Computed properties of Al6AsP2Sb3 (P31m)

Al6AsP2Sb3 was derived from Al2AsSb (P3m1; itself made from AlAs by substitution) by replacing 66.7% of the As by P in an ordered pattern.

How was it computed?
We optimised the atoms and lattice with plane-wave PBEsol in VASP, keeping the symmetry. We then ran the hybrid HSE06@PBE (GPAW) on the result. For comparison we relaxed it with the machine-learned potential SevenNet-0+D3(BJ).

Computing times, on virtual CPUs of a shared server
Method | k-points | One run
PBEsol (VASP) | 4×4×4 | not given
HSE06@PBE (GPAW) | 2×2×2 | 79 s on 2 CPUs
SevenNet-0+D3(BJ) | n/a | under 1 s on 1 CPU
One run is the wall time to compute the 12-atom cell from scratch, at fixed geometry with those k-points, plus any analysis of its bands, orbitals and charges, which differs between methods.

The formation energy's elemental references include orthorhombic P.

What does the calculation predict?
Property | Method and value
Band gap (eV) | PBEsol gives 0.25, HSE06@PBE gives 0.92
Formation energy (eV/atom) | PBEsol gives −0.247, SevenNet-0+D3(BJ) gives −0.264
Volume per atom (Å³) | PBEsol gives 25.05, SevenNet-0+D3(BJ) gives 24.58
Bulk modulus (GPa) | PBEsol gives 64, SevenNet-0+D3(BJ) gives 67

The PBEsol gap is so narrow that the bands may be crossed or inverted.

What is known of its stability?
At 0 K, PBEsol finds no imaginary vibration at the zone centre.

Where are the atoms?
The crystal is trigonal (P31m). Its primitive cell in POSCAR format:
Al6AsP2Sb3
1.0
0 0 6.8099
0 7.1386 0
-6.1822 -3.5693 0
Al P As Sb
6 2 1 3
Direct
0.0283 0.3333 0
0.0149 0.6667 0.6667
0.0283 0 0.3333
0.4795 0.009 0.6667
0.4795 0.3244 0.3244
0.4795 0.6667 0.009
0.378 0.3333 0
0.378 0 0.3333
0.3773 0.6667 0.6667
0.8708 0.0033 0.6667
0.8708 0.33 0.33
0.8708 0.6667 0.0033